Relaxed structures: Zr2NbPt9

One point defect at a time was put into Zr2NbPt9: Nb-on-Zr antisite; Nb-on-Pt antisite (site 2 of 4). The perfect cell has 24 atoms. Its lattice was held, and the atoms relaxed.

Zr2NbPt9 (P4/mmm), relaxed in r2SCAN:
{"group": "P4/mmm", "cell": {"a": 4.001, "c": 12.051}, "sites": [["Nb", "1a", 0, 0, 0], ["Pt", "1c", 0.5, 0.5, 0], ["Pt", "2e", 0, 0.5, 0.5], ["Pt", "2h", 0.5, 0.5, 0.3317], ["Pt", "4i", 0, 0.5, 0.1632], ["Zr", "2g", 0, 0, 0.3328]]}

Zr2NbPt9 (P4/mmm), relaxed in PBEsol:
{"group": "P4/mmm", "cell": {"a": 3.978, "c": 11.971}, "sites": [["Nb", "1a", 0, 0, 0], ["Pt", "1c", 0.5, 0.5, 0], ["Pt", "2e", 0, 0.5, 0.5], ["Pt", "2h", 0.5, 0.5, 0.3317], ["Pt", "4i", 0, 0.5, 0.1632], ["Zr", "2g", 0, 0, 0.3329]]}

A neutral Nb-on-Zr antisite in Zr2NbPt9 (P4/mmm), 24-atom cell, relaxed in r2SCAN:
{"group": "I4mm", "cell": {"a": 5.658, "c": 24.102}, "sites": [["Nb", "2a", 0, 0, 0.1664], ["Nb", "2a", 0, 0, 0.5008], ["Nb", "2a", 0, 0, 0.9998], ["Pt", "4b", 0, 0.5, 0.0004], ["Pt", "4b", 0, 0.5, 0.1659], ["Pt", "4b", 0, 0.5, 0.3337], ["Pt", "8c", 0.2476, 0.2476, 0.0824], ["Pt", "8c", 0.2483, 0.2483, 0.2492], ["Pt", "8c", 0.25, 0.25, 0.9184], ["Zr", "2a", 0, 0, 0.3336], ["Zr", "2a", 0, 0, 0.6662], ["Zr", "2a", 0, 0, 0.8334]]}

A neutral Nb-on-Zr antisite in Zr2NbPt9 (P4/mmm), 24-atom cell, relaxed in PBEsol:
{"group": "I4mm", "cell": {"a": 5.626, "c": 23.943}, "sites": [["Nb", "2a", 0, 0, 0.1666], ["Nb", "2a", 0, 0, 0.5007], ["Nb", "2a", 0, 0, 0.9997], ["Pt", "4b", 0, 0.5, 0.0005], ["Pt", "4b", 0, 0.5, 0.1658], ["Pt", "4b", 0, 0.5, 0.3337], ["Pt", "8c", 0.2475, 0.2475, 0.0824], ["Pt", "8c", 0.2483, 0.2483, 0.2492], ["Pt", "8c", 0.25, 0.25, 0.4184], ["Zr", "2a", 0, 0, 0.3335], ["Zr", "2a", 0, 0, 0.6663], ["Zr", "2a", 0, 0, 0.8334]]}

A neutral Nb-on-Pt antisite (site 2 of 4) in Zr2NbPt9 (P4/mmm), 24-atom cell, relaxed in r2SCAN:
{"group": "Fmmm", "cell": {"a": 8.002, "b": 8.002, "c": 24.102}, "sites": [["Nb", "4a", 0, 0, 0], ["Nb", "8d", 0.25, 0, 0.25], ["Pt", "4b", 0, 0, 0.5], ["Pt", "8c", 0, 0.25, 0.25], ["Pt", "8e", 0.25, 0.25, 0], ["Pt", "8i", 0, 0, 0.1697], ["Pt", "8i", 0, 0, 0.3304], ["Pt", "16j", 0.25, 0.25, 0.1702], ["Pt", "16m", 0, 0.2437, 0.0861], ["Zr", "16n", 0.2452, 0, 0.4166]]}

A neutral Nb-on-Pt antisite (site 2 of 4) in Zr2NbPt9 (P4/mmm), 24-atom cell, relaxed in PBEsol:
{"group": "Fmmm", "cell": {"a": 7.956, "b": 7.956, "c": 23.943}, "sites": [["Nb", "4a", 0, 0, 0], ["Nb", "8d", 0.25, 0, 0.25], ["Pt", "4b", 0, 0, 0.5], ["Pt", "8c", 0, 0.25, 0.25], ["Pt", "8e", 0.25, 0.25, 0], ["Pt", "8i", 0, 0, 0.1695], ["Pt", "8i", 0, 0, 0.3305], ["Pt", "16j", 0.25, 0.25, 0.17], ["Pt", "16m", 0, 0.245, 0.0858], ["Zr", "16n", 0.2463, 0, 0.4166]]}
